Monoclinic BaPtSb2 from first principles

This crystal was derived from BaPtAs2 (P2/m) by replacing As by Sb.

How was it computed?
Our DFT code relaxed the cell in r2SCAN, with our DFT code's soft PAW datasets, plane waves to 500 eV, Gaussian smearing of 0.1 eV. A copy was also relaxed with the hybrid HSE06 (our DFT code).

Computing times, on virtual CPUs of a shared AMD EPYC server
Method | k-points | One run
r2SCAN (our DFT code) | 9×10×8 | 2.5 min on 1 CPU
MS2 (VASP) | 9×10×8 | not given
HSE06 (our DFT code) | 7×8×7 | 85 s on 4 CPUs
HISS+SOC (our DFT code) | 7×8×7 | 3.2 min on 16 CPUs
One run is the wall time to compute the 4-atom cell from scratch, at fixed geometry with those k-points, plus any analysis of its bands, orbitals and charges, which differs between methods.

The plasma energy is the unscreened one, from the bands' slopes on the Fermi surface, which was sampled on a fine grid of its own, and not on the k-mesh. It is not the plasmon's energy, which is shifted by transitions between bands. Among metals that have been measured, Drude fits to optical data mostly come within 10% of such values for simple and noble metals. They are up to about 40% lower for transition metals and their compounds, and lower still for strongly correlated ones. The mean over directions is a root mean square. Spin-orbit coupling can matter with Pt: in tests on metals with 5d elements, it lowered the plasma energy by 5% typically and 17% at most. The resistivity is only the part that phonons cause in a perfect, ordered crystal, by the Boltzmann equation with harmonic phonons and no thermal expansion. In tests, half of 74 compounds measured 1.1 to 2 times r2SCAN's value, or 1.2 to 2.1 times PBEsol's, in part from their defects. A quarter measured more, carbides often several times as much, and a few about a third less than was computed. Spin-orbit coupling is left out, and can matter with Pt: in tests with Ta, W, Re, Ir and Pt, leaving it out put the resistivity 4 to 36% low. The mean over directions is the inverse of the mean conductivity, and is near a polycrystal's value. HSE06 tends to make a metal's bands too wide and its moments too large, so a GGA is often nearer to measurement.

Where are the atoms?
The crystal is monoclinic (P2/m). Its primitive cell in fractional coordinates:
a, b, c = 5.218, 4.312, 5.499 Å; α, β, γ = 90°, 106.28°, 90°
Sb 0.2838 0.5 0.6565
Sb 0.7162 0.5 0.3435
Ba 0 0 0
Pt 0.5 0 0.5

What does the calculation predict?
Method | Formation energy (eV/atom) | Volume per atom (Å³) | Resistivity from phonons at 300 K (mean over directions), in μΩ cm | Drude plasma energy (mean over directions), in eV
r2SCAN | −0.914 | 29.69 | 32.7 | 2.28
HSE06 | −0.942 | 29.45 | n/a | n/a

It has no band gap in r2SCAN. It has none in HSE06 or HISS+SOC either.

What is known of its stability?
At 0 K, r2SCAN finds no imaginary vibration in a supercell of 72 atoms, though the machine-learned potential MACE-MPA-0 finds a vibration that is very soft or unstable.